Relaxed structures: CdZn2S3

One point defect at a time was put into CdZn2S3: S vacancy (site 6 of 6); Zn vacancy (site 1 of 4); Zn vacancy (site 2 of 4). The perfect cell has 36 atoms. Its lattice was held, and the atoms relaxed.

CdZn2S3 (P3m1), relaxed in PBE (Quantum ESPRESSO):
{"group": "P3m1", "cell": {"a": 3.948, "c": 19.57}, "sites": [["Cd", "1a", 0, 0, 0.335], ["Cd", "1b", "1/3", "2/3", 0.9933], ["S", "1a", 0, 0, 0.2046], ["S", "1a", 0, 0, 0.5465], ["S", "1b", "1/3", "2/3", 0.3887], ["S", "1b", "1/3", "2/3", 0.863], ["S", "1c", "2/3", "1/3", 0.047], ["S", "1c", "2/3", "1/3", 0.7047], ["Zn", "1a", 0, 0, 0.6667], ["Zn", "1b", "1/3", "2/3", 0.5087], ["Zn", "1c", "2/3", "1/3", 0.1668], ["Zn", "1c", "2/3", "1/3", 0.8249]]}

A neutral S vacancy (site 6 of 6) in CdZn2S3 (P3m1), 36-atom cell, relaxed in PBE (Quantum ESPRESSO):
35
Lattice="5.9221 3.4191 0 0 -6.8383 0 0 0 -19.5703" pbc="T T T"
Cd 0 -4.268 -18.684
S 1.945 -1.177 -17.02
S 3.977 2.243 -17.02
Zn 0 -2.682 -16.498
Zn 3.543 -2.54 -16.098
Zn 2.38 0.879 -16.098
S 0 -2.427 -14.011
S 3.951 -2.364 -13.842
S 1.972 1.055 -13.842
Zn 0 -0.174 -13.159
Zn 1.932 -3.484 -13.082
Zn 3.99 -0.065 -13.082
S 0 -0.058 -10.785
S 1.969 -3.465 -10.739
S 3.954 -0.046 -10.739
Zn 0 -4.611 -9.962
Zn 1.966 -1.177 -9.968
Zn 3.956 2.242 -9.968
S 0 -4.539 -7.611
S 3.952 -4.543 -7.622
S 1.971 -1.124 -7.622
Cd 0 -6.817 -6.525
Cd 1.985 -3.399 -6.519
Cd 3.937 0.021 -6.519
S 0 -6.744 -3.975
S 2.009 -3.296 -3.963
S 3.913 0.123 -3.963
Zn 1.921 -5.553 -3.152
Zn 0 -2.203 -3.218
Zn 4.001 -2.134 -3.152
S 0 -2.28 -0.892
S 1.77 -5.45 -0.794
S 4.152 -2.03 -0.794
Cd 3.928 -4.419 -0.106
Cd 1.994 -0.999 -0.106

A neutral Zn vacancy (site 1 of 4) in CdZn2S3 (P3m1), 36-atom cell, relaxed in PBE (Quantum ESPRESSO):
{"group": "P31m", "cell": {"a": 6.838, "c": 19.57}, "sites": [["Cd", "3c", 0, 0.3165, 0.9954], ["Cd", "3c", 0, 0.6638, 0.3304], ["S", "1a", 0, 0, 0.058], ["S", "1a", 0, 0, 0.7044], ["S", "2b", "1/3", "2/3", 0.0457], ["S", "2b", "1/3", "2/3", 0.7053], ["S", "3c", 0, 0.3304, 0.3879], ["S", "3c", 0, 0.3325, 0.8639], ["S", "3c", 0, 0.6556, 0.2035], ["S", "3c", 0, 0.6663, 0.5462], ["Zn", "1a", 0, 0, 0.8251], ["Zn", "2b", "1/3", "2/3", 0.1673], ["Zn", "2b", "1/3", "2/3", 0.8264], ["Zn", "3c", 0, 0.333, 0.5078], ["Zn", "3c", 0, 0.6661, 0.667]]}

A neutral Zn vacancy (site 2 of 4) in CdZn2S3 (P3m1), 36-atom cell, relaxed in PBE (Quantum ESPRESSO):
{"group": "P31m", "cell": {"a": 6.838, "c": 19.57}, "sites": [["Cd", "1a", 0, 0, 0.3354], ["Cd", "2b", "1/3", "2/3", 0.3364], ["Cd", "3c", 0, 0.6673, 0.9916], ["S", "1a", 0, 0, 0.2048], ["S", "1a", 0, 0, 0.5489], ["S", "2b", "1/3", "2/3", 0.2055], ["S", "2b", "1/3", "2/3", 0.5464], ["S", "3c", 0, 0.3339, 0.0469], ["S", "3c", 0, 0.3427, 0.703], ["S", "3c", 0, 0.6675, 0.39], ["S", "3c", 0, 0.668, 0.8619], ["Zn", "2b", "1/3", "2/3", 0.6687], ["Zn", "3c", 0, 0.3333, 0.8209], ["Zn", "3c", 0, 0.3337, 0.1666], ["Zn", "3c", 0, 0.6739, 0.5125]]}
